Relaxed structures: Mg2TaN3

The outermost plane of Mg on both faces of a (100) film of Mg2TaN3 was replaced by Ca, Zn or Cd. The film has 24 atoms in its cell. They relaxed, at the in-plane lattice that an earlier step gave it.

A (100) film of Mg2TaN3, about 10 Å thick ({11-20} on the underlying hexagonal axes), relaxed in PBEsol:
24
Lattice="5.2092 0 0 0 5.9594 0 0 0 21.5108" pbc="T T F"
N 0.553 1.936 6.653
Mg 2.555 2.12 6.685
Mg 5.16 3.839 6.685
N 3.158 4.023 6.653
N 3.249 0.909 8.208
Ta 0.022 0.993 8.198
Ta 2.626 4.966 8.198
N 0.645 5.05 8.208
N 0.524 1.921 9.793
N 3.129 4.039 9.793
Mg 2.627 2.027 9.953
Mg 0.022 3.932 9.953
Mg 0.022 0.952 11.558
Mg 2.627 5.007 11.558
N 3.129 1.059 11.717
N 0.524 4.9 11.717
Ta 2.626 1.986 13.313
N 0.645 2.071 13.303
N 3.249 3.889 13.303
Ta 0.022 3.973 13.313
Mg 5.16 0.86 14.825
Mg 2.555 5.1 14.825
N 3.158 1.043 14.858
N 0.553 4.916 14.858

A (100) film of Mg2TaN3, about 10 Å thick ({11-20} on the underlying hexagonal axes), relaxed in r2SCAN:
24
Lattice="5.2092 0 0 0 5.9594 0 0 0 21.5108" pbc="T T F"
N 0.558 1.944 6.656
Mg 2.556 2.117 6.675
Mg 5.161 3.842 6.675
N 3.162 4.015 6.656
N 3.247 0.909 8.204
Ta 0.022 0.999 8.196
Ta 2.626 4.961 8.196
N 0.643 5.05 8.204
N 0.524 1.92 9.794
N 3.128 4.039 9.794
Mg 2.624 2.027 9.953
Mg 0.019 3.932 9.953
Mg 0.019 0.952 11.558
Mg 2.624 5.007 11.558
N 3.128 1.06 11.717
N 0.524 4.9 11.717
Ta 2.626 1.981 13.315
N 0.643 2.07 13.307
N 3.247 3.889 13.307
Ta 0.022 3.978 13.315
Mg 5.161 0.863 14.836
Mg 2.556 5.097 14.836
N 3.162 1.036 14.854
N 0.558 4.924 14.854

A (100) film of Mg2TaN3, about 10 Å thick ({11-20} on the underlying hexagonal axes), with Ca for the outermost Mg, relaxed in PBEsol:
24
Lattice="5.2092 0 0 0 5.9594 0 0 0 21.2052" pbc="T T F"
Ca 2.737 1.877 6.141
Ca 0.132 4.082 6.141
N 0.367 1.822 6.367
N 2.972 4.138 6.367
N 3.254 0.866 8.135
Ta 0.008 1.007 8.065
Ta 2.613 4.953 8.065
N 0.65 5.093 8.135
N 0.538 1.967 9.628
N 3.143 3.992 9.628
Mg 2.625 2.008 9.815
Mg 0.021 3.951 9.815
Mg 0.021 0.972 11.39
Mg 2.625 4.988 11.39
N 3.143 1.013 11.577
N 0.538 4.947 11.577
Ta 2.613 1.973 13.14
N 0.65 2.113 13.07
N 3.254 3.846 13.07
Ta 0.008 3.986 13.14
N 2.972 1.158 14.839
N 0.367 4.802 14.839
Ca 0.132 1.103 15.064
Ca 2.737 4.857 15.064

A (100) film of Mg2TaN3, about 10 Å thick ({11-20} on the underlying hexagonal axes), with Ca for the outermost Mg, relaxed in r2SCAN:
24
Lattice="5.2092 0 0 0 5.9594 0 0 0 21.2052" pbc="T T F"
Ca 2.752 1.865 6.114
Ca 0.148 4.095 6.114
N 0.353 1.809 6.352
N 2.958 4.15 6.352
N 3.253 0.863 8.14
Ta 0.008 1.012 8.064
Ta 2.612 4.948 8.064
N 0.649 5.096 8.14
N 0.541 1.97 9.626
N 3.145 3.99 9.626
Mg 2.624 2.007 9.815
Mg 0.019 3.952 9.815
Mg 0.019 0.972 11.39
Mg 2.624 4.987 11.39
N 3.145 1.01 11.579
N 0.541 4.949 11.579
Ta 2.612 1.968 13.142
N 0.649 2.117 13.065
N 3.253 3.843 13.065
Ta 0.008 3.991 13.142
N 2.958 1.171 14.853
N 0.353 4.789 14.853
Ca 0.148 1.115 15.091
Ca 2.752 4.844 15.091

A (100) film of Mg2TaN3, about 10 Å thick ({11-20} on the underlying hexagonal axes), with Zn for the outermost Mg, relaxed in PBEsol:
24
Lattice="5.2092 0 0 0 5.9594 0 0 0 21.2052" pbc="T T F"
N 0.589 1.986 6.529
N 3.194 3.973 6.529
Zn 2.468 2.219 6.698
Zn 5.073 3.74 6.698
N 3.268 0.922 8.039
Ta 0.037 0.987 8.038
N 0.663 5.038 8.039
Ta 2.642 4.972 8.038
N 0.531 1.901 9.644
N 3.135 4.058 9.644
Mg 2.638 2.038 9.796
Mg 0.033 3.921 9.796
Mg 0.033 0.942 11.409
Mg 2.638 5.018 11.409
N 3.135 1.079 11.561
N 0.531 4.881 11.561
Ta 2.642 1.992 13.168
N 0.663 2.058 13.166
N 3.268 3.902 13.166
Ta 0.037 3.967 13.168
Zn 5.073 0.761 14.507
Zn 2.468 5.199 14.507
N 3.194 0.994 14.676
N 0.589 4.966 14.676

A (100) film of Mg2TaN3, about 10 Å thick ({11-20} on the underlying hexagonal axes), with Zn for the outermost Mg, relaxed in r2SCAN:
24
Lattice="5.2092 0 0 0 5.9594 0 0 0 21.2052" pbc="T T F"
N 0.591 1.983 6.526
N 3.196 3.976 6.526
Zn 2.481 2.207 6.666
Zn 5.086 3.752 6.666
N 3.263 0.919 8.044
Ta 0.034 0.994 8.036
N 0.658 5.041 8.044
Ta 2.639 4.966 8.036
N 0.529 1.904 9.643
N 3.134 4.055 9.643
Mg 2.632 2.037 9.798
Mg 0.027 3.923 9.798
Mg 0.027 0.943 11.407
Mg 2.632 5.017 11.407
N 3.134 1.076 11.563
N 0.529 4.884 11.563
Ta 2.639 1.986 13.169
N 0.658 2.061 13.161
N 3.263 3.898 13.161
Ta 0.034 3.974 13.169
Zn 5.086 0.772 14.539
Zn 2.481 5.187 14.539
N 3.196 0.997 14.679
N 0.591 4.963 14.679

A (100) film of Mg2TaN3, about 10 Å thick ({11-20} on the underlying hexagonal axes), with Cd for the outermost Mg, relaxed in PBEsol:
24
Lattice="5.2092 0 0 0 5.9594 0 0 0 21.2052" pbc="T T F"
N 0.461 1.815 6.377
Cd 2.611 2.043 6.364
Cd 0.006 3.916 6.364
N 3.066 4.145 6.377
Ta 0.02 1.001 8.05
Ta 2.624 4.958 8.05
N 3.268 0.865 8.169
N 0.663 5.095 8.169
N 0.543 1.951 9.621
N 3.148 4.008 9.621
Mg 2.628 2.021 9.825
Mg 0.024 3.939 9.825
Mg 0.024 0.959 11.38
Mg 2.628 5 11.38
N 3.148 1.028 11.584
N 0.543 4.931 11.584
N 0.663 2.115 13.036
N 3.268 3.845 13.036
Ta 2.624 1.979 13.155
Ta 0.02 3.981 13.155
Cd 0.006 0.937 14.841
N 3.066 1.165 14.828
N 0.461 4.794 14.828
Cd 2.611 5.023 14.841

A (100) film of Mg2TaN3, about 10 Å thick ({11-20} on the underlying hexagonal axes), with Cd for the outermost Mg, relaxed in r2SCAN:
24
Lattice="5.2092 0 0 0 5.9594 0 0 0 21.2052" pbc="T T F"
Cd 2.629 2.02 6.31
Cd 0.024 3.939 6.31
N 0.454 1.812 6.373
N 3.058 4.148 6.373
Ta 0.017 1.006 8.05
Ta 2.622 4.953 8.05
N 3.264 0.862 8.168
N 0.66 5.097 8.168
N 0.542 1.954 9.621
N 3.147 4.006 9.621
Mg 2.625 2.019 9.823
Mg 0.02 3.941 9.823
Mg 0.02 0.961 11.383
Mg 2.625 4.998 11.383
N 3.147 1.026 11.584
N 0.542 4.933 11.584
N 0.66 2.117 13.037
N 3.264 3.842 13.037
Ta 2.622 1.974 13.155
Ta 0.017 3.986 13.155
N 3.058 1.168 14.833
N 0.454 4.792 14.833
Cd 0.024 0.959 14.895
Cd 2.629 5 14.895
